Relaxed structures: Ba3Ag2Sn2

Films of Ba3Ag2Sn2 with (010) faces were cut to different thicknesses. Each has the bulk's composition, and bare surfaces. Indices refer to the conventional cell of the ordered crystal (C2/m). The in-plane lattice was held at the bulk's, and all atoms relaxed.

Ba3Ag2Sn2 (C2/m), relaxed in PBEsol:
{"group": "C2/m", "cell": {"a": 12.351, "b": 4.926, "c": 8.283, "beta": 109.6}, "sites": [["Ag", "4i", 0.1914, 0.5, 0.9306], ["Ba", "2a", 0, 0, 0], ["Ba", "4i", 0.1797, 0, 0.6444], ["Sn", "4i", 0.0264, 0.5, 0.3409]]}

The (010) surface of Ba3Ag2Sn2 (C2/m), 4.9 Å film, relaxed in r2SCAN:
14
Lattice="8.399 -0.0199 0 -4.2149 11.8423 0 0 0 15.4706" pbc="T T F"
Ba 1.585 3.109 6.13
Ba -2.107 5.921 6.107
Ba 2.599 8.713 6.13
Ag 6.881 1.851 7.076
Ag -2.697 9.972 7.076
Sn 3.431 5.51 7.711
Sn 0.753 6.313 7.711
Sn 2.861 0.391 7.76
Sn 1.323 11.431 7.76
Ag -0.59 4.051 8.395
Ag 4.774 7.772 8.395
Ba 4.707 2.792 9.34
Ba -0.523 9.03 9.34
Ba 0 0 9.364

The (010) surface of Ba3Ag2Sn2 (C2/m), 4.9 Å film, relaxed in PBEsol:
14
Lattice="8.2834 -0.0044 0 -4.1356 11.6376 0 0 0 15.4706" pbc="T T F"
Ba 1.549 3.217 6.157
Ba 2.599 8.416 6.157
Ba -2.068 5.819 6.289
Ag 6.772 1.899 6.971
Ag -2.624 9.734 6.971
Sn 2.806 0.408 7.503
Sn 1.342 11.225 7.503
Sn 3.409 5.406 7.967
Sn 0.738 6.227 7.967
Ag -0.557 3.915 8.5
Ag 4.704 7.718 8.5
Ba 0 0 9.182
Ba 4.667 2.597 9.313
Ba -0.519 9.036 9.313

The (010) surface of Ba3Ag2Sn2 (C2/m), 7.4 Å film, relaxed in r2SCAN:
21
Lattice="8.399 -0.0199 0 -4.2149 11.8423 0 0 0 17.9411" pbc="T T F"
Sn 2.821 0.25 6.481
Ba 1.67 3.609 6.465
Ba 2.514 8.213 6.465
Sn 1.363 11.572 6.481
Ag 6.93 2.197 6.713
Ba -2.107 5.921 6.746
Ag -2.746 9.626 6.713
Ba 0 0 8.971
Ba 4.632 2.171 8.971
Ag -0.632 3.686 8.971
Sn 3.499 5.53 8.971
Sn 0.686 6.292 8.971
Ag 4.816 8.137 8.971
Ba -0.448 9.651 8.971
Ag 6.93 2.197 11.228
Ba -2.107 5.921 11.195
Ag -2.746 9.626 11.228
Sn 2.821 0.25 11.46
Ba 1.67 3.609 11.477
Ba 2.514 8.213 11.477
Sn 1.363 11.572 11.46

The (010) surface of Ba3Ag2Sn2 (C2/m), 7.4 Å film, relaxed in PBEsol:
21
Lattice="8.2834 -0.0044 0 -4.1356 11.6376 0 0 0 17.9411" pbc="T T F"
Sn 2.766 0.252 6.52
Ba 1.641 3.568 6.527
Ba 2.507 8.065 6.527
Sn 1.381 11.381 6.52
Ag 6.831 2.186 6.735
Ag -2.683 9.447 6.735
Ba -2.068 5.819 6.774
Ba 0 0 8.971
Ba 4.564 2.156 8.971
Ag -0.632 3.63 8.971
Sn 3.473 5.453 8.971
Sn 0.675 6.181 8.971
Ag 4.78 8.004 8.971
Ba -0.416 9.477 8.971
Ag 6.831 2.186 11.206
Ba -2.068 5.819 11.167
Ag -2.683 9.447 11.206
Sn 2.766 0.252 11.421
Ba 1.641 3.568 11.414
Ba 2.507 8.065 11.414
Sn 1.381 11.381 11.421

The (010) surface of Ba3Ag2Sn2 (C2/m), 9.9 Å film, relaxed in r2SCAN:
28
Lattice="8.399 -0.0199 0 -4.2149 11.8423 0 0 0 20.4117" pbc="T T F"
Ba 1.6 3.543 6.366
Ba 2.584 8.279 6.366
Sn 2.829 0.247 6.624
Ba -2.107 5.921 6.641
Sn 1.355 11.575 6.624
Ag 6.833 2.236 6.702
Ag -2.649 9.586 6.702
Sn 3.517 5.545 8.61
Sn 0.667 6.277 8.61
Ba 0 0 8.928
Ag -0.736 3.682 8.983
Ag 4.92 8.14 8.983
Ba 4.64 2.112 9.194
Ba -0.456 9.711 9.194
Ba 1.652 3.79 11.217
Ba 2.532 8.033 11.217
Ag 7.028 2.219 11.429
Ag -2.844 9.603 11.429
Ba -2.107 5.921 11.484
Sn 2.775 0.356 11.802
Sn 1.409 11.467 11.802
Ag -0.541 3.665 13.709
Ag 4.726 8.158 13.709
Ba 0 0 13.771
Sn 3.463 5.654 13.788
Sn 0.721 6.168 13.788
Ba 4.691 2.358 14.046
Ba -0.507 9.464 14.046

The (010) surface of Ba3Ag2Sn2 (C2/m), 9.9 Å film, relaxed in PBEsol:
28
Lattice="8.2834 -0.0044 0 -4.1356 11.6376 0 0 0 20.4117" pbc="T T F"
Ba 1.568 3.501 6.441
Ba 2.58 8.132 6.441
Sn 2.77 0.249 6.681
Ba -2.068 5.819 6.676
Sn 1.377 11.385 6.681
Ag 6.737 2.223 6.759
Ag -2.59 9.411 6.759
Sn 3.493 5.463 8.66
Sn 0.655 6.17 8.66
Ba 0 0 8.958
Ag -0.728 3.635 9.007
Ag 4.875 7.998 9.007
Ba 4.574 2.098 9.21
Ba -0.426 9.535 9.21
Ba 1.641 3.716 11.202
Ba 2.506 7.917 11.202
Ag 6.943 2.179 11.405
Ag -2.795 9.454 11.405
Ba -2.068 5.819 11.454
Sn 2.723 0.351 11.751
Sn 1.425 11.282 11.751
Ba 0 0 13.736
Ag -0.522 3.592 13.652
Sn 3.445 5.566 13.731
Sn 0.703 6.067 13.731
Ag 4.67 8.041 13.652
Ba 4.647 2.314 13.971
Ba -0.5 9.32 13.971

The (010) surface of Ba3Ag2Sn2 (C2/m), 12.4 Å film, relaxed in r2SCAN:
35
Lattice="8.399 -0.0199 0 -4.2149 11.8423 0 0 0 22.8823" pbc="T T F"
Ba 1.62 3.565 6.391
Ba 2.564 8.257 6.391
Sn 2.834 0.245 6.502
Sn 1.35 11.578 6.502
Ag 6.882 2.226 6.676
Ba -2.107 5.921 6.728
Ag -2.698 9.596 6.676
Sn 3.508 5.561 8.721
Sn 0.676 6.262 8.721
Ba 0 0 8.904
Ag -0.679 3.681 8.988
Ag 4.863 8.142 8.988
Ba 4.647 2.144 9.062
Ba -0.463 9.679 9.062
Sn 2.726 0.364 11.441
Ag 7.068 2.247 11.441
Ba 1.632 3.914 11.441
Ba -2.107 5.921 11.441
Ba 2.552 7.909 11.441
Ag -2.884 9.576 11.441
Sn 1.458 11.458 11.441
Ba 4.647 2.144 13.82
Ba -0.463 9.679 13.82
Ag -0.679 3.681 13.894
Ag 4.863 8.142 13.894
Ba 0 0 13.978
Sn 3.508 5.561 14.161
Sn 0.676 6.262 14.161
Ag 6.882 2.226 16.206
Ba -2.107 5.921 16.154
Ag -2.698 9.596 16.206
Sn 2.834 0.245 16.38
Sn 1.35 11.578 16.38
Ba 1.62 3.565 16.491
Ba 2.564 8.257 16.491

The (010) surface of Ba3Ag2Sn2 (C2/m), 12.4 Å film, relaxed in PBEsol:
35
Lattice="8.2834 -0.0044 0 -4.1356 11.6376 0 0 0 22.8823" pbc="T T F"
Ba 1.596 3.521 6.474
Ba 2.552 8.112 6.474
Sn 2.775 0.246 6.594
Sn 1.373 11.387 6.594
Ag 6.79 2.212 6.754
Ba -2.068 5.819 6.782
Ag -2.643 9.421 6.754
Sn 3.482 5.481 8.78
Sn 0.666 6.152 8.78
Ba 0 0 8.946
Ag -0.666 3.624 9.033
Ag 4.814 8.009 9.033
Ba 4.581 2.132 9.106
Ba -0.434 9.502 9.106
Sn 2.679 0.359 11.441
Ag 6.978 2.212 11.441
Ba 1.62 3.84 11.441
Ba -2.068 5.819 11.441
Ba 2.528 7.794 11.441
Ag -2.83 9.421 11.441
Sn 1.468 11.274 11.441
Ba 4.581 2.132 13.776
Ag -0.666 3.624 13.849
Ag 4.814 8.009 13.849
Ba -0.434 9.502 13.776
Ba 0 0 13.936
Sn 3.482 5.481 14.102
Sn 0.666 6.152 14.102
Ag 6.79 2.212 16.128
Ba -2.068 5.819 16.101
Ag -2.643 9.421 16.128
Sn 2.775 0.246 16.288
Sn 1.373 11.387 16.288
Ba 1.596 3.521 16.408
Ba 2.552 8.112 16.408
